Relaxed structures: MgZn2S2Se

One point defect at a time was put into MgZn2S2Se: Mg vacancy; Zn vacancy (next to 2 S and 2 Se); S-on-Se antisite. The perfect cell has 36 atoms. Its lattice was held, and the atoms relaxed.

MgZn2S2Se (Cm), relaxed in SG4 (VASP):
{"group": "Cm", "cell": {"a": 12.964, "b": 3.917, "c": 5.561, "beta": 115.16}, "sites": [["Mg", "2a", 0.1736, 0.5, 0.6639], ["S", "2a", 0.1671, 0, 0.3999], ["S", "2a", 0.337, 0.5, 0.098], ["Se", "2a", 0.495, 0, 0.7518], ["Zn", "2a", 0.3294, 0, 0.3219], ["Zn", "2a", 0.498, 0.5, 0.0145]]}

MgZn2S2Se (Cm), relaxed in r2SCAN+rVV10 (our DFT code):
{"group": "Cm", "cell": {"a": 12.993, "b": 3.927, "c": 5.564, "beta": 115.17}, "sites": [["Mg", "2a", 0.173, 0.5, 0.6635], ["S", "2a", 0.1672, 0, 0.4013], ["S", "2a", 0.3366, 0.5, 0.0966], ["Se", "2a", 0.4953, 0, 0.752], ["Zn", "2a", 0.3296, 0, 0.3223], ["Zn", "2a", 0.4982, 0.5, 0.0142]]}

A neutral Mg vacancy in MgZn2S2Se (Cm), 36-atom cell, spin-polarized, relaxed in r2SCAN (our DFT code):
35
Lattice="-4.1466 -5.9088 -5.0538 4.1466 -5.9088 5.0538 -4.7463 0 10.1136" pbc="T T T"
S -2.932 -5.909 -3.03
Mg -3.449 -7.931 -1.72
Mg -3.449 -3.887 -1.72
Zn -0.033 -7.867 0.115
Zn -0.033 -3.951 0.115
S -2.351 -7.882 0.481
S -2.351 -3.936 0.481
Zn -2.948 -5.909 1.614
S 1.222 -7.836 2.024
S -5.266 -5.909 2.036
S 1.222 -3.982 2.024
Mg -5.839 -7.876 3.363
Mg -5.839 -3.942 3.363
Se -1.841 -9.85 3.794
Se -1.855 -5.909 3.817
Se -1.841 -1.968 3.794
Zn -2.414 -7.885 5.134
Zn 4.024 -5.909 5.14
Zn -2.414 -3.933 5.134
S -4.723 -7.881 5.55
S 1.759 -5.909 5.55
S -4.723 -3.937 5.55
Zn 1.162 -7.857 6.651
Zn -5.378 -5.909 6.68
Zn 1.162 -3.96 6.651
S -1.143 -7.887 7.091
S -1.143 -3.931 7.091
Mg -1.692 -5.909 8.413
Se -4.228 -5.909 8.843
Se -4.223 -9.857 8.862
Se -4.223 -1.961 8.862
Zn 1.733 -5.909 10.18
S -0.566 -5.909 10.598
Zn -1.267 -7.853 11.756
Zn -1.267 -3.965 11.756

A neutral Mg vacancy in MgZn2S2Se (Cm), 36-atom cell, spin-polarized, relaxed in PBEsol (our DFT code):
35
Lattice="-4.1246 -5.8788 -5.0338 4.1246 -5.8788 5.0338 -4.7248 0 10.0766" pbc="T T T"
S -2.922 -5.879 -3.028
Mg -3.425 -7.909 -1.718
Mg -3.425 -3.849 -1.718
Zn -0.034 -7.833 0.13
Zn -0.034 -3.925 0.13
S -2.338 -7.844 0.494
S -2.338 -3.914 0.494
Zn -2.916 -5.879 1.644
S 1.206 -7.743 2.03
S -5.229 -5.879 2.019
S 1.206 -4.015 2.03
Mg -5.805 -7.838 3.351
Mg -5.805 -3.92 3.351
Se -1.845 -9.794 3.78
Se -1.75 -5.879 3.782
Se -1.845 -1.964 3.78
Zn -2.406 -7.809 5.094
Zn 3.98 -5.879 5.128
Zn -2.406 -3.949 5.094
Zn -2.398 0 5.111
S -4.699 -7.841 5.543
S 1.724 -5.879 5.492
S -4.699 -3.917 5.543
Zn 1.158 -7.802 6.62
Zn 1.158 -3.956 6.62
Zn -5.36 -5.879 6.651
S -1.138 -7.844 7.046
S -1.138 -3.914 7.046
Mg -1.683 -5.879 8.384
Se -4.217 -9.807 8.832
Se -4.226 -5.879 8.815
Se -4.217 -1.951 8.832
S -0.559 -5.879 10.574
Zn -1.273 -7.818 11.709
Zn -1.273 -3.939 11.709

A neutral Mg vacancy in MgZn2S2Se (Cm), 36-atom cell, spin-polarized, relaxed in r2SCAN+rVV10 (our DFT code):
35
Lattice="-4.1324 -5.8899 -5.0341 4.1324 -5.8899 5.0341 -4.7286 0 10.0729" pbc="T T T"
S -2.93 -5.89 -3.022
Mg -3.436 -7.913 -1.718
Mg -3.436 -3.867 -1.718
Zn -0.03 -7.84 0.127
Zn -0.03 -3.94 0.127
S -2.342 -7.858 0.479
S -2.342 -3.922 0.479
Zn -2.925 -5.89 1.614
S 1.209 -7.777 2.039
S -5.238 -5.89 2.028
S 1.209 -4.003 2.039
Mg -5.816 -7.85 3.35
Mg -5.816 -3.929 3.35
Se -1.837 -9.819 3.772
Se -1.801 -5.89 3.793
Se -1.837 -1.96 3.772
Zn -2.403 -7.852 5.104
Zn 3.995 -5.89 5.116
Zn -2.403 -3.928 5.104
S -4.706 -7.857 5.531
S 1.728 -5.89 5.488
S -4.706 -3.923 5.531
Zn 1.157 -7.825 6.615
Zn 1.157 -3.955 6.615
Zn -5.363 -5.89 6.651
S -1.14 -7.861 7.06
S -1.14 -3.919 7.06
Mg -1.685 -5.89 8.382
Se -4.207 -9.822 8.831
Se -4.215 -5.89 8.809
Se -4.207 -1.958 8.831
Zn 1.732 -5.89 10.142
S -0.56 -5.89 10.562
Zn -1.267 -7.828 11.714
Zn -1.267 -3.952 11.714

A neutral Zn vacancy (next to 2 S and 2 Se) in MgZn2S2Se (Cm), 36-atom cell, spin-polarized, relaxed in r2SCAN (our DFT code):
35
Lattice="-4.1466 -5.9088 -5.0538 4.1466 -5.9088 5.0538 -4.7463 0 10.1136" pbc="T T T"
S -2.923 -5.909 -3.017
Mg -3.45 -7.861 -1.666
Mg -3.45 -3.956 -1.666
Zn -0.035 -7.892 0.076
Zn -0.035 -3.926 0.076
S -2.332 -7.881 0.521
S -2.332 -3.937 0.521
Zn -3.025 -5.909 1.653
S -5.28 -5.909 1.932
S 1.224 -7.893 2.047
S 1.224 -3.924 2.047
Mg -5.824 -7.819 3.294
Mg -5.824 -3.998 3.294
Mg 0.699 -5.909 3.352
Se -1.851 -9.826 3.803
Se -1.839 -5.909 3.818
Se -1.851 -1.992 3.803
Zn 4.102 -5.909 5.115
Zn -2.464 -7.892 5.166
Zn -2.464 -3.926 5.166
S -4.76 -7.877 5.534
S 1.793 -5.909 5.545
S -4.76 -3.94 5.534
Zn 1.147 -7.866 6.689
Zn -5.364 -5.909 6.685
Zn 1.147 -3.951 6.689
S -1.153 -7.873 7.089
S -1.153 -3.944 7.089
Mg -1.682 -5.909 8.44
Se -4.21 -9.848 8.85
Se -4.21 -1.969 8.85
Se -4.231 -5.909 8.866
S -0.603 -5.909 10.593
Zn -1.202 -7.836 11.715
Zn -1.202 -3.982 11.715

A neutral Zn vacancy (next to 2 S and 2 Se) in MgZn2S2Se (Cm), 36-atom cell, spin-polarized, relaxed in PBEsol (our DFT code) (doubtful):
35
Lattice="-4.1246 -5.8788 -5.0338 4.1246 -5.8788 5.0338 -4.7248 0 10.0766" pbc="T T T"
S -2.901 -5.879 -3.015
Mg -3.482 -7.82 -1.654
Mg -3.482 -3.937 -1.654
Zn -0.045 -7.848 0.075
Zn -0.045 -3.909 0.075
S -2.323 -7.836 0.522
S -2.323 -3.921 0.522
Zn -3.018 -5.879 1.65
S -5.268 -5.879 1.895
S 1.218 -7.857 2.025
S 1.218 -3.9 2.025
Mg -5.777 -7.776 3.282
Mg 0.698 -5.879 3.342
Mg -5.777 -3.982 3.282
Se -1.892 -9.884 3.837
Se -1.844 -5.879 3.808
Se -1.892 -1.874 3.837
Zn -2.438 -7.892 5.118
Zn 4.078 -5.879 5.1
Zn -2.438 -3.866 5.118
S -4.724 -7.84 5.525
S 1.791 -5.879 5.534
S -4.724 -3.917 5.525
Zn 1.171 -7.834 6.69
Zn -5.333 -5.879 6.659
Zn 1.171 -3.923 6.69
S -1.133 -7.839 7.035
S -1.133 -3.918 7.035
Mg -1.645 -5.879 8.395
Se -4.195 -9.797 8.814
Se -4.204 -5.879 8.831
Se -4.195 -1.961 8.814
S -0.578 -5.879 10.561
Zn -1.203 -7.798 11.668
Zn -1.203 -3.959 11.668

A neutral Zn vacancy (next to 2 S and 2 Se) in MgZn2S2Se (Cm), 36-atom cell, spin-polarized, relaxed in r2SCAN+rVV10 (our DFT code):
35
Lattice="-4.1324 -5.8899 -5.0341 4.1324 -5.8899 5.0341 -4.7286 0 10.0729" pbc="T T T"
S -2.913 -5.89 -3.001
Mg -3.447 -7.836 -1.651
Mg -3.447 -3.944 -1.651
Zn -0.034 -7.867 0.077
Zn -0.034 -3.912 0.077
S -2.322 -7.86 0.527
S -2.322 -3.92 0.527
Zn -3.018 -5.89 1.644
S -5.275 -5.89 1.888
S 1.223 -7.871 2.04
S 1.223 -3.909 2.04
Mg -5.803 -7.789 3.27
Mg 0.693 -5.89 3.338
Mg -5.803 -3.991 3.27
Se -1.856 -9.833 3.81
Se -1.838 -5.89 3.802
Se -1.856 -1.947 3.81
Zn -2.454 -7.876 5.138
Zn 4.089 -5.89 5.097
Zn -2.454 -3.904 5.138
S -4.744 -7.851 5.506
S 1.788 -5.89 5.523
S -4.744 -3.929 5.506
Zn 1.147 -7.836 6.673
Zn -5.343 -5.89 6.656
Zn 1.147 -3.944 6.673
S -1.148 -7.847 7.059
S -1.148 -3.932 7.059
Mg -1.67 -5.89 8.41
Se -4.194 -9.817 8.811
Se -4.213 -5.89 8.831
Se -4.194 -1.963 8.811
S -0.568 -5.89 10.546
Zn -1.194 -7.809 11.66
Zn -1.194 -3.971 11.66

A neutral S-on-Se antisite in MgZn2S2Se (Cm), 36-atom cell, relaxed in r2SCAN (our DFT code):
36
Lattice="-4.1466 -5.9088 -5.0538 4.1466 -5.9088 5.0538 -4.7463 0 10.1136" pbc="T T T"
S -2.924 -5.909 -3.029
Mg -3.456 -7.873 -1.685
Mg -3.456 -3.945 -1.685
Zn -0.053 -7.877 0.082
Zn -0.053 -3.941 0.082
S -2.354 -7.865 0.515
S -2.354 -3.953 0.515
Zn -2.948 -5.909 1.713
S 1.222 -7.87 2.047
S -5.271 -5.909 2.044
S 1.222 -3.947 2.047
Mg -5.843 -7.89 3.341
Mg -5.843 -3.927 3.341
Mg 0.584 -5.909 3.367
Se -1.842 -9.834 3.805
S -1.858 -5.909 3.809
Se -1.842 -1.984 3.805
Zn -2.417 -7.814 5.08
Zn 4.077 -5.909 5.118
Zn -2.417 -4.003 5.08
S -4.724 -7.874 5.527
S 1.769 -5.909 5.526
S -4.724 -3.944 5.527
Zn 1.163 -7.874 6.687
Zn -5.363 -5.909 6.677
Zn 1.163 -3.943 6.687
S -1.15 -7.865 7.058
S -1.15 -3.952 7.058
Mg -1.689 -5.909 8.407
Se -4.221 -9.843 8.861
Se -4.22 -5.909 8.857
Se -4.221 -1.974 8.861
Zn 1.734 -5.909 10.189
S -0.576 -5.909 10.597
Zn -1.214 -7.879 11.741
Zn -1.214 -3.938 11.741

A neutral S-on-Se antisite in MgZn2S2Se (Cm), 36-atom cell, relaxed in PBEsol (our DFT code):
36
Lattice="-4.1246 -5.8788 -5.0338 4.1246 -5.8788 5.0338 -4.7248 0 10.0766" pbc="T T T"
S -2.905 -5.879 -3.03
Mg -3.433 -7.832 -1.676
Mg -3.433 -3.925 -1.676
Zn -0.056 -7.836 0.083
Zn -0.056 -3.921 0.083
S -2.338 -7.824 0.526
S -2.338 -3.933 0.526
Zn -2.933 -5.879 1.709
S 1.22 -7.829 2.028
S -5.241 -5.879 2.027
S 1.22 -3.928 2.028
Mg -5.811 -7.851 3.332
Mg -5.811 -3.906 3.332
Mg 0.578 -5.879 3.356
Se -1.842 -9.784 3.792
S -1.861 -5.879 3.797
Se -1.842 -1.974 3.792
Zn -2.41 -7.773 5.059
Zn 4.052 -5.879 5.096
Zn -2.41 -3.984 5.059
S -4.698 -7.834 5.518
S 1.762 -5.879 5.513
S -4.698 -3.923 5.518
Zn 1.156 -7.834 6.66
Zn -5.338 -5.879 6.651
Zn 1.156 -3.924 6.66
S -1.142 -7.825 7.018
S -1.142 -3.933 7.018
Mg -1.678 -5.879 8.379
Se -4.211 -9.793 8.829
Se -4.21 -5.879 8.825
Se -4.211 -1.965 8.829
Zn 1.722 -5.879 10.151
S -0.571 -5.879 10.569
Zn -1.209 -7.839 11.696
Zn -1.209 -3.918 11.696

A neutral S-on-Se antisite in MgZn2S2Se (Cm), 36-atom cell, relaxed in SG4 (VASP):
36
Lattice="-4.1214 -5.8749 -5.0302 4.1214 -5.8749 5.0302 -4.7215 0 10.0697" pbc="T T T"
S -2.906 -5.875 -3.023
Mg -3.428 -7.827 -1.674
Mg -3.428 -3.923 -1.674
Zn -0.055 -7.831 0.083
Zn -0.055 -3.918 0.083
S -2.339 -7.819 0.523
S -2.339 -3.931 0.523
Zn -2.93 -5.875 1.707
S 1.217 -7.824 2.031
S -5.237 -5.875 2.031
S 1.217 -3.926 2.031
Mg -5.805 -7.846 3.329
Mg -5.805 -3.903 3.329
Mg 0.576 -5.875 3.354
Se -1.837 -9.777 3.789
S -1.856 -5.875 3.793
Se -1.837 -1.973 3.789
Zn -2.408 -7.766 5.058
Zn 4.049 -5.875 5.094
Zn -2.408 -3.983 5.058
Zn -2.4 0 5.116
S -4.697 -7.83 5.512
S 1.758 -5.875 5.505
S -4.697 -3.92 5.512
Zn -5.337 -5.875 6.644
Zn 1.154 -7.828 6.654
Zn 1.154 -3.921 6.654
S -1.144 -7.819 7.018
S -1.144 -3.93 7.018
Mg -1.674 -5.875 8.374
Se -4.203 -9.786 8.821
Se -4.203 -5.875 8.816
Se -4.203 -1.963 8.821
S -0.572 -5.875 10.559
Zn -1.211 -7.834 11.686
Zn -1.211 -3.916 11.686

A neutral S-on-Se antisite in MgZn2S2Se (Cm), 36-atom cell, relaxed in r2SCAN+rVV10 (our DFT code):
36
Lattice="-4.1324 -5.8899 -5.0341 4.1324 -5.8899 5.0341 -4.7286 0 10.0729" pbc="T T T"
S -2.914 -5.89 -3.018
Mg -3.443 -7.847 -1.678
Mg -3.443 -3.933 -1.678
Zn -0.053 -7.852 0.082
Zn -0.053 -3.928 0.082
S -2.345 -7.839 0.515
S -2.345 -3.94 0.515
Zn -2.937 -5.89 1.706
S 1.219 -7.845 2.039
S -5.251 -5.89 2.036
S 1.219 -3.935 2.039
Mg -5.822 -7.865 3.328
Mg -5.822 -3.914 3.328
Mg 0.581 -5.89 3.355
Se -1.836 -9.802 3.79
S -1.851 -5.89 3.794
Se -1.836 -1.977 3.79
Zn -2.409 -7.789 5.059
Zn 4.062 -5.89 5.097
Zn -2.409 -3.991 5.059
S -4.707 -7.849 5.506
S 1.763 -5.89 5.504
S -4.707 -3.931 5.506
Zn -5.344 -5.89 6.649
Zn 1.16 -7.849 6.659
Zn 1.16 -3.931 6.659
S -1.145 -7.84 7.029
S -1.145 -3.94 7.029
Mg -1.682 -5.89 8.375
Se -4.205 -9.812 8.825
Se -4.205 -5.89 8.821
Se -4.205 -1.968 8.825
Zn 1.729 -5.89 10.149
S -0.573 -5.89 10.557
Zn -1.208 -7.854 11.693
Zn -1.208 -3.926 11.693
